Relaxed structures: In5GaN6

One point defect at a time was put into In5GaN6: N vacancy (site 1 of 6); In vacancy (site 2 of 5). The perfect cell has 36 atoms. Its lattice was held, and the atoms relaxed.

In5GaN6 (P3m1), relaxed in PBE (Quantum ESPRESSO):
{"group": "P3m1", "cell": {"a": 3.516, "c": 17.132}, "sites": [["Ga", "1a", 0, 0, 0.8307], ["In", "1a", 0, 0, 0.1624], ["In", "1a", 0, 0, 0.5036], ["In", "1c", "2/3", "1/3", 0.333], ["In", "1c", "2/3", "1/3", 0.6743], ["In", "1c", "2/3", "1/3", 0.9917], ["N", "1a", 0, 0, 0.0352], ["N", "1a", 0, 0, 0.3764], ["N", "1a", 0, 0, 0.7166], ["N", "1c", "2/3", "1/3", 0.2058], ["N", "1c", "2/3", "1/3", 0.547], ["N", "1c", "2/3", "1/3", 0.8632]]}

A neutral N vacancy (site 1 of 6) in In5GaN6 (P3m1), 36-atom cell, relaxed in PBE (Quantum ESPRESSO):
{"group": "P31m", "cell": {"a": 6.09, "c": 17.132}, "sites": [["Ga", "1a", 0, 0, 0.1588], ["Ga", "2b", "1/3", "2/3", 0.1708], ["In", "1a", 0, 0, 0.4987], ["In", "1a", 0, 0, 0.8372], ["In", "2b", "1/3", "2/3", 0.4955], ["In", "2b", "1/3", "2/3", 0.8373], ["In", "3c", 0, 0.6656, 0.667], ["In", "3c", 0, 0.6657, 0.0075], ["In", "3c", 0, 0.6856, 0.3258], ["N", "1a", 0, 0, 0.6248], ["N", "1a", 0, 0, 0.9659], ["N", "2b", "1/3", "2/3", 0.2848], ["N", "2b", "1/3", "2/3", 0.6225], ["N", "2b", "1/3", "2/3", 0.9656], ["N", "3c", 0, 0.6664, 0.7944], ["N", "3c", 0, 0.6689, 0.4524], ["N", "3c", 0, 0.6694, 0.139]]}

A neutral In vacancy (site 2 of 5) in In5GaN6 (P3m1), 36-atom cell, spin-polarized, relaxed in PBE (Quantum ESPRESSO):
{"group": "P31m", "cell": {"a": 6.09, "c": 17.132}, "sites": [["Ga", "1a", 0, 0, 0.1679], ["Ga", "2b", "1/3", "2/3", 0.1677], ["In", "1a", 0, 0, 0.8363], ["In", "2b", "1/3", "2/3", 0.5], ["In", "2b", "1/3", "2/3", 0.8387], ["In", "3c", 0, 0.6631, 0.6681], ["In", "3c", 0, 0.6675, 0.3239], ["In", "3c", 0, 0.6677, 0.0077], ["N", "1a", 0, 0, 0.2821], ["N", "1a", 0, 0, 0.6394], ["N", "1a", 0, 0, 0.9638], ["N", "2b", "1/3", "2/3", 0.2812], ["N", "2b", "1/3", "2/3", 0.6252], ["N", "2b", "1/3", "2/3", 0.9655], ["N", "3c", 0, 0.6324, 0.4482], ["N", "3c", 0, 0.6644, 0.7956], ["N", "3c", 0, 0.6673, 0.1358]]}
